Relaxed structures: Ga3Ge

In Ga3Ge, every Ga atom was replaced by Al or Fe. Each began in the structure of Ga3Ge, and the atoms and the lattice relaxed within its symmetry.

Ga3Ge (P63/mmc), unstable to distortion according to a learned potential, relaxed in PBE (GPAW):
{"group": "P6_3/mmc", "cell": {"a": 5.978, "c": 4.929}, "sites": [["Ga", "6h", 0.1676, 0.3351, 0.25], ["Ge", "2d", "1/3", "2/3", 0.75]]}

Ga3Ge (P63/mmc), unstable to distortion according to a learned potential, relaxed in r2SCAN (GPAW):
{"group": "P6_3/mmc", "cell": {"a": 5.869, "c": 4.849}, "sites": [["Ga", "6h", 0.1674, 0.3348, 0.25], ["Ge", "2d", "1/3", "2/3", 0.75]]}

Al3Ge (P63/mmc), relaxed in r2SCAN (GPAW):
{"group": "P6_3/mmc", "cell": {"a": 5.684, "c": 4.749}, "sites": [["Al", "6h", 0.166, 0.3321, 0.25], ["Ge", "2d", "1/3", "2/3", 0.75]]}

Fe3Ge (P63/mmc), spin-polarized, relaxed in PBE (GPAW):
{"group": "P6_3/mmc", "cell": {"a": 5.147, "c": 4.228}, "sites": [["Fe", "6h", 0.1622, 0.3245, 0.25], ["Ge", "2d", "1/3", "2/3", 0.75]]}

Al3Ge (P63/mmc), held on the lattice of Ga3Ge, relaxed in PBE (GPAW):
{"group": "P6_3/mmc", "cell": {"a": 5.98, "c": 4.926}, "sites": [["Al", "6h", 0.1659, 0.3318, 0.25], ["Ge", "2d", "1/3", "2/3", 0.75]]}
